Relaxed structures: InGaAl2P4

Biaxial strain was applied to InGaAl2P4 in the (001) plane. Positive strain is tensile. Indices refer to the conventional cell of the ordered crystal (Cm). The atoms and the rest of the lattice relaxed, so that the only stress is the imposed one.

InGaAl2P4 (Cm), relaxed in r2SCAN (our DFT code):
{"group": "Cm", "cell": {"a": 13.087, "b": 3.94, "c": 6.83, "beta": 100.01}, "sites": [["Al", "2a", 0.2477, 0, 0.7449], ["Al", "2a", 0.4997, 0, 0.4994], ["Ga", "2a", 0.2524, 0.5, 0.2557], ["In", "2a", 0.0009, 0, 0.0009], ["P", "2a", 0.1846, 0.5, 0.5616], ["P", "2a", 0.1982, 0, 0.0664], ["P", "2a", 0.4304, 0, 0.7931], ["P", "2a", 0.4361, 0.5, 0.3279]]}

InGaAl2P4 (Cm), relaxed in MS1 (VASP):
{"group": "Cm", "cell": {"a": 13.11, "b": 3.949, "c": 6.854, "beta": 99.82}, "sites": [["Al", "2a", 0.0005, 0.5, 0.5024], ["Al", "2a", 0.2524, 0.5, 0.2535], ["Ga", "2a", 0.2474, 0, 0.7412], ["In", "2a", 0.4991, 0.5, 0.0022], ["P", "2a", 0.0634, 0, 0.6739], ["P", "2a", 0.0699, 0.5, 0.209], ["P", "2a", 0.3017, 0.5, 0.9321], ["P", "2a", 0.3157, 0, 0.4358]]}

InGaAl2P4 (Cm), -1.5% biaxial strain in the (001) plane, relaxed in r2SCAN (our DFT code):
{"group": "Cm", "cell": {"a": 12.891, "b": 3.88, "c": 6.898, "beta": 99.25}, "sites": [["Al", "2a", 0.0005, 0.5, 0.5003], ["Al", "2a", 0.2527, 0.5, 0.2544], ["Ga", "2a", 0.2481, 0, 0.744], ["In", "2a", 0.4996, 0.5, 0.9983], ["P", "2a", 0.0637, 0, 0.6729], ["P", "2a", 0.0691, 0.5, 0.2074], ["P", "2a", 0.3012, 0.5, 0.9338], ["P", "2a", 0.315, 0, 0.4387]]}

InGaAl2P4 (Cm), -1.5% biaxial strain in the (001) plane, relaxed in MS1 (VASP):
{"group": "Cm", "cell": {"a": 12.911, "b": 3.89, "c": 6.92, "beta": 99.16}, "sites": [["Al", "2a", 0.0008, 0.5, 0.5019], ["Al", "2a", 0.2529, 0.5, 0.2534], ["Ga", "2a", 0.248, 0, 0.7413], ["In", "2a", 0.4993, 0.5, 0.0003], ["P", "2a", 0.0634, 0, 0.6744], ["P", "2a", 0.0693, 0.5, 0.2091], ["P", "2a", 0.301, 0.5, 0.9327], ["P", "2a", 0.3154, 0, 0.4368]]}

InGaAl2P4 (Cm), -3% biaxial strain in the (001) plane, relaxed in r2SCAN (our DFT code):
{"group": "Cm", "cell": {"a": 12.695, "b": 3.821, "c": 6.969, "beta": 98.54}, "sites": [["Al", "2a", 0.0008, 0.5, 0.4999], ["Al", "2a", 0.2532, 0.5, 0.2538], ["Ga", "2a", 0.2487, 0, 0.7438], ["In", "2a", 0.0002, 0, 0.9974], ["P", "2a", 0.0634, 0, 0.6738], ["P", "2a", 0.0685, 0.5, 0.2079], ["P", "2a", 0.3006, 0.5, 0.9341], ["P", "2a", 0.3145, 0, 0.4392]]}

InGaAl2P4 (Cm), -3% biaxial strain in the (001) plane, relaxed in PBEsol (our DFT code):
{"group": "Cm", "cell": {"a": 12.663, "b": 3.813, "c": 6.956, "beta": 98.52}, "sites": [["Al", "2a", 0.0007, 0.5, 0.5001], ["Al", "2a", 0.2535, 0.5, 0.2534], ["Ga", "2a", 0.249, 0, 0.7438], ["In", "2a", 0.0001, 0, 0.9974], ["P", "2a", 0.0635, 0, 0.6745], ["P", "2a", 0.0683, 0.5, 0.2074], ["P", "2a", 0.3006, 0.5, 0.9338], ["P", "2a", 0.3143, 0, 0.4395]]}

InGaAl2P4 (Cm), -3% biaxial strain in the (001) plane, relaxed in MS1 (VASP):
{"group": "Cm", "cell": {"a": 12.714, "b": 3.83, "c": 6.983, "beta": 98.54}, "sites": [["Al", "2a", 0.0011, 0.5, 0.5014], ["Al", "2a", 0.2536, 0.5, 0.2527], ["Ga", "2a", 0.248, 0, 0.7412], ["In", "2a", 0.4998, 0.5, 0.9995], ["P", "2a", 0.063, 0, 0.6752], ["P", "2a", 0.069, 0.5, 0.2096], ["P", "2a", 0.3003, 0.5, 0.9328], ["P", "2a", 0.3151, 0, 0.4375]]}

InGaAl2P4 (Cm), -4.5% biaxial strain in the (001) plane, relaxed in r2SCAN (our DFT code):
{"group": "Cm", "cell": {"a": 12.499, "b": 3.762, "c": 7.043, "beta": 97.87}, "sites": [["Al", "2a", 0.0011, 0.5, 0.4995], ["Al", "2a", 0.2538, 0.5, 0.253], ["Ga", "2a", 0.2494, 0, 0.7434], ["In", "2a", 0.0009, 0, 0.9966], ["P", "2a", 0.063, 0, 0.6747], ["P", "2a", 0.0679, 0.5, 0.2086], ["P", "2a", 0.2998, 0.5, 0.9345], ["P", "2a", 0.314, 0, 0.4397]]}

InGaAl2P4 (Cm), -4.5% biaxial strain in the (001) plane, relaxed in PBEsol (our DFT code):
{"group": "Cm", "cell": {"a": 12.467, "b": 3.754, "c": 7.035, "beta": 97.84}, "sites": [["Al", "2a", 0.0011, 0.5, 0.4997], ["Al", "2a", 0.2541, 0.5, 0.2525], ["Ga", "2a", 0.2497, 0, 0.7433], ["In", "2a", 0.0008, 0, 0.9966], ["P", "2a", 0.0631, 0, 0.6756], ["P", "2a", 0.0677, 0.5, 0.2081], ["P", "2a", 0.2998, 0.5, 0.9341], ["P", "2a", 0.3137, 0, 0.44]]}

InGaAl2P4 (Cm), -4.5% biaxial strain in the (001) plane, relaxed in MS1 (VASP):
{"group": "Cm", "cell": {"a": 12.518, "b": 3.771, "c": 7.052, "beta": 97.87}, "sites": [["Al", "2a", 0.0011, 0.5, 0.5002], ["Al", "2a", 0.2538, 0.5, 0.2524], ["Ga", "2a", 0.2493, 0, 0.7429], ["In", "2a", 0.0009, 0, 0.9977], ["P", "2a", 0.0629, 0, 0.675], ["P", "2a", 0.068, 0.5, 0.2094], ["P", "2a", 0.2999, 0.5, 0.9341], ["P", "2a", 0.3142, 0, 0.4383]]}

InGaAl2P4 (Cm), -4.5% biaxial strain in the (001) plane, other dimensions held, relaxed in r2SCAN (our DFT code):
{"group": "Cm", "cell": {"a": 12.498, "b": 3.762, "c": 6.821, "beta": 99.56}, "sites": [["Al", "2a", 0.0005, 0.5, 0.4995], ["Al", "2a", 0.2537, 0.5, 0.2537], ["Ga", "2a", 0.2492, 0, 0.7434], ["In", "2a", 0.0001, 0, 0.9959], ["P", "2a", 0.0635, 0, 0.6736], ["P", "2a", 0.0687, 0.5, 0.2089], ["P", "2a", 0.3001, 0.5, 0.9347], ["P", "2a", 0.3142, 0, 0.4403]]}

InGaAl2P4 (Cm), -4.5% biaxial strain in the (001) plane, other dimensions held, relaxed in PBEsol (our DFT code):
{"group": "Cm", "cell": {"a": 12.467, "b": 3.754, "c": 6.8, "beta": 99.59}, "sites": [["Al", "2a", 0.0004, 0.5, 0.4996], ["Al", "2a", 0.2539, 0.5, 0.2534], ["Ga", "2a", 0.2494, 0, 0.7435], ["In", "2a", 0.5, 0.5, 0.9959], ["P", "2a", 0.0637, 0, 0.6742], ["P", "2a", 0.0686, 0.5, 0.2084], ["P", "2a", 0.3002, 0.5, 0.9343], ["P", "2a", 0.3139, 0, 0.4407]]}

InGaAl2P4 (Cm), -4.5% biaxial strain in the (001) plane, other dimensions held, relaxed in MS1 (VASP):
{"group": "Cm", "cell": {"a": 12.517, "b": 3.771, "c": 6.845, "beta": 99.39}, "sites": [["Al", "2a", 0.0008, 0.5, 0.4998], ["Al", "2a", 0.2535, 0.5, 0.254], ["Ga", "2a", 0.2493, 0, 0.7436], ["In", "2a", 0.4998, 0.5, 0.9955], ["P", "2a", 0.0638, 0, 0.6734], ["P", "2a", 0.0684, 0.5, 0.2086], ["P", "2a", 0.2998, 0.5, 0.9348], ["P", "2a", 0.3145, 0, 0.4401]]}
